Relaxed structures: MgCu2SiSe4

In MgCu2SiSe4, one Si atom in 4 was replaced by Ge or Sn. All runs used one cell of 32 atoms, in which the atoms and the lattice relaxed.

Ge substituting for Si in MgCu2SiSe4 (I-42m), 1 in 4, relaxed in r2SCAN (VASP):
{"group": "I-4m2", "cell": {"a": 8.045, "c": 21.834}, "sites": [["Cu", "16j", 0.2482, 0.2485, 0.6257], ["Ge", "2a", 0, 0, 0], ["Mg", "4e", 0, 0, 0.2481], ["Mg", "4f", 0, 0.5, 0.5003], ["Se", "8i", 0, 0.2281, 0.4362], ["Se", "8i", 0, 0.2357, 0.933], ["Se", "8i", 0, 0.27, 0.6872], ["Se", "8i", 0, 0.2733, 0.1857], ["Si", "2b", 0, 0, 0.5], ["Si", "2c", 0, 0.5, 0.25], ["Si", "2d", 0, 0.5, 0.75]]}

Ge substituting for Si in MgCu2SiSe4 (I-42m), 1 in 4, relaxed in PBEsol (VASP):
{"group": "I-4m2", "cell": {"a": 8.035, "c": 21.613}, "sites": [["Cu", "16j", 0.248, 0.2485, 0.6257], ["Ge", "2a", 0, 0, 0], ["Mg", "4e", 0, 0, 0.2479], ["Mg", "4f", 0, 0.5, 0.5002], ["Se", "8i", 0, 0.2283, 0.4349], ["Se", "8i", 0, 0.236, 0.9318], ["Se", "8i", 0, 0.2695, 0.6861], ["Se", "8i", 0, 0.2732, 0.1844], ["Si", "2b", 0, 0, 0.5], ["Si", "2c", 0, 0.5, 0.25], ["Si", "2d", 0, 0.5, 0.75]]}

Sn substituting for Si in MgCu2SiSe4 (I-42m), 1 in 4, relaxed in r2SCAN (VASP):
{"group": "I-4m2", "cell": {"a": 8.069, "c": 22.038}, "sites": [["Cu", "16j", 0.2442, 0.2452, 0.3725], ["Mg", "4e", 0, 0, 0.2452], ["Mg", "4f", 0, 0.5, 0.5005], ["Se", "8i", 0, 0.228, 0.4364], ["Se", "8i", 0, 0.2488, 0.9284], ["Se", "8i", 0, 0.2669, 0.6895], ["Se", "8i", 0, 0.2757, 0.1852], ["Si", "2b", 0, 0, 0.5], ["Si", "2c", 0, 0.5, 0.25], ["Si", "2d", 0, 0.5, 0.75], ["Sn", "2a", 0, 0, 0]]}

Sn substituting for Si in MgCu2SiSe4 (I-42m), 1 in 4, relaxed in PBEsol (VASP):
{"group": "I-4m2", "cell": {"a": 8.056, "c": 21.809}, "sites": [["Cu", "16j", 0.2443, 0.2452, 0.3725], ["Mg", "4e", 0, 0, 0.2446], ["Mg", "4f", 0, 0.5, 0.5002], ["Se", "8i", 0, 0.2281, 0.4351], ["Se", "8i", 0, 0.2491, 0.9272], ["Se", "8i", 0, 0.2661, 0.6885], ["Se", "8i", 0, 0.2757, 0.1838], ["Si", "2b", 0, 0, 0.5], ["Si", "2c", 0, 0.5, 0.25], ["Si", "2d", 0, 0.5, 0.75], ["Sn", "2a", 0, 0, 0]]}
